Relaxed structures: SnPS3

In SnPS3, every P atom was replaced by N or As. Each began in the structure of SnPS3, and the atoms and the lattice relaxed within its symmetry.

SnPS3 (R-3), relaxed in r2SCAN+rVV10 (VASP):
{"group": "R-3", "cell": {"a": 6.583, "c": 19.16}, "sites": [["P", "6c", 0, 0, 0.4424], ["S", "18f", 0.0068, 0.5915, 0.2534], ["Sn", "6c", 0, 0, 0.189]]}

SnNS3 (R-3), relaxed in rev-vdW-DF2 (VASP) (doubtful: it relaxed to a cell whose proportions differ from the given one's by over 8%):
{"group": "R-3", "cell": {"a": 5.789, "c": 20.662}, "sites": [["N", "6c", 0, 0, 0.4089], ["S", "18f", 0.0104, 0.5962, 0.264], ["Sn", "6c", 0, 0, 0.1904]]}

SnAsS3 (R-3), relaxed in rev-vdW-DF2 (VASP):
{"group": "R-3", "cell": {"a": 6.715, "c": 19.504}, "sites": [["As", "6c", 0, 0, 0.4366], ["S", "18f", 0.0076, 0.6186, 0.7416], ["Sn", "6c", 0, 0, 0.1822]]}

SnAsS3 (R-3), held on the lattice of SnPS3, relaxed in r2SCAN+rVV10 (VASP):
{"group": "R-3", "cell": {"a": 6.582, "c": 19.16}, "sites": [["As", "6c", 0, 0, 0.4365], ["S", "18f", 0.0097, 0.6159, 0.7411], ["Sn", "6c", 0, 0, 0.1839]]}

SnAsS3 (R-3), held on the lattice of SnPS3, relaxed in rev-vdW-DF2 (VASP):
{"group": "R-3", "cell": {"a": 6.597, "c": 19.106}, "sites": [["As", "6c", 0, 0, 0.4352], ["S", "18f", 0.0128, 0.3911, 0.7391], ["Sn", "6c", 0, 0, 0.1848]]}
